HfWO2 (P-6)

HfWO2 was derived from TiWO2 (P-6; itself made from TaN by substitution) by replacing Ti by Hf.

How was it computed?
The geometry is from PBE (VASP, 520 eV cutoff) under symmetry constraints. Single-point runs followed with r2SCAN+rVV10 (VASP). Values from the machine-learned potential PET-OMat-S follow a separate relaxation.

Computing times, on virtual CPUs of a shared server
Method | k-points | One run
PBE (VASP) | 8×8×5 | 2.6 min on 2 CPUs
r2SCAN+rVV10 (VASP) | 8×8×5 | 6.7 min on 4 CPUs
PET-OMat-S | n/a | under 1 s on 1 CPU
One run is the wall time to compute the 12-atom cell from scratch, at fixed geometry with those k-points, plus any analysis of its bands, orbitals and charges, which differs between methods.

A machine-learned potential finds that this structure, once disturbed, distorts and gains at least 157 meV per atom. The density of states is a broadened average over interpolated bands, and can be 20% or more from the value at the Fermi level itself.

Where are the atoms?
{"space_group": "P-6 (No. 174)", "abc_angstrom": [4.935, 4.935, 6.847], "angles": [90, 90, 120], "sites": [["O", "6l", 0.0079, 0.4224, 0.2421], ["Hf", "2g", 0, 0, 0.2623], ["Hf", "1e", 0.6667, 0.3333, 0], ["W", "1c", 0.3333, 0.6667, 0], ["W", "1d", 0.3333, 0.6667, 0.5], ["W", "1f", 0.6667, 0.3333, 0.5]]}

What does the calculation predict?
Property | Method and value
Formation energy (eV/atom) | PBE gives −1.403
Volume per atom (Å³) | PBE gives 12.03, PET-OMat-S gives 12.67
Density of states within 0.4 eV of E_F (states/eV per atom) | PBE gives 0.56, r2SCAN+rVV10 gives 0.50

It has no band gap in PBE, and the states at the Fermi level are mainly W d.

What is known of its stability?
At 0 K, PET-OMat-S finds it unstable, with imaginary vibration at the zone centre (down to 151i cm⁻¹).